Relaxed structures: Mo2P3F3

Hydrostatic pressure was applied to Mo2P3F3. The atoms and the lattice relaxed at each pressure.

Mo2P3F3 (Cmmm), unstable to distortion according to a learned potential, relaxed in PBE:
{"group": "Cmmm", "cell": {"a": 8.68, "b": 9.401, "c": 4.05}, "sites": [["F", "2a", 0, 0, 0], ["F", "4h", 0.218, 0, 0.5], ["Mo", "4g", 0.2399, 0, 0], ["P", "2b", 0, 0.5, 0], ["P", "4e", 0.25, 0.25, 0]]}

Mo2P3F3 (Cmmm), at 1.5 GPa, relaxed in r2SCAN:
{"group": "Cmmm", "cell": {"a": 8.577, "b": 9.324, "c": 3.992}, "sites": [["F", "2a", 0, 0, 0], ["F", "4h", 0.2145, 0, 0.5], ["Mo", "4g", 0.239, 0, 0], ["P", "2b", 0, 0.5, 0], ["P", "4e", 0.25, 0.25, 0]]}

Mo2P3F3 (Cmmm), at 1.5 GPa, relaxed in PBE:
{"group": "Cmmm", "cell": {"a": 8.637, "b": 9.362, "c": 4.025}, "sites": [["F", "2a", 0, 0, 0], ["F", "4h", 0.2171, 0, 0.5], ["Mo", "4g", 0.2395, 0, 0], ["P", "2b", 0, 0.5, 0], ["P", "4e", 0.25, 0.25, 0]]}

Mo2P3F3 (Cmmm), at 3 GPa, relaxed in r2SCAN:
{"group": "Cmmm", "cell": {"a": 8.541, "b": 9.288, "c": 3.97}, "sites": [["F", "2a", 0, 0, 0], ["F", "4h", 0.2135, 0, 0.5], ["Mo", "4g", 0.2387, 0, 0], ["P", "2b", 0, 0.5, 0], ["P", "4e", 0.25, 0.25, 0]]}

Mo2P3F3 (Cmmm), at 3 GPa, relaxed in PBE:
{"group": "Cmmm", "cell": {"a": 8.599, "b": 9.325, "c": 4.002}, "sites": [["F", "2a", 0, 0, 0], ["F", "4h", 0.2161, 0, 0.5], ["Mo", "4g", 0.2391, 0, 0], ["P", "2b", 0, 0.5, 0], ["P", "4e", 0.25, 0.25, 0]]}

Mo2P3F3 (Cmmm), at 6 GPa, relaxed in r2SCAN:
{"group": "Cmmm", "cell": {"a": 8.476, "b": 9.223, "c": 3.932}, "sites": [["F", "2a", 0, 0, 0], ["F", "4h", 0.2115, 0, 0.5], ["Mo", "4g", 0.2381, 0, 0], ["P", "2b", 0, 0.5, 0], ["P", "4e", 0.25, 0.25, 0]]}

Mo2P3F3 (Cmmm), at 6 GPa, relaxed in PBE:
{"group": "Cmmm", "cell": {"a": 8.528, "b": 9.255, "c": 3.96}, "sites": [["F", "2a", 0, 0, 0], ["F", "4h", 0.2142, 0, 0.5], ["Mo", "4g", 0.2385, 0, 0], ["P", "2b", 0, 0.5, 0], ["P", "4e", 0.25, 0.25, 0]]}
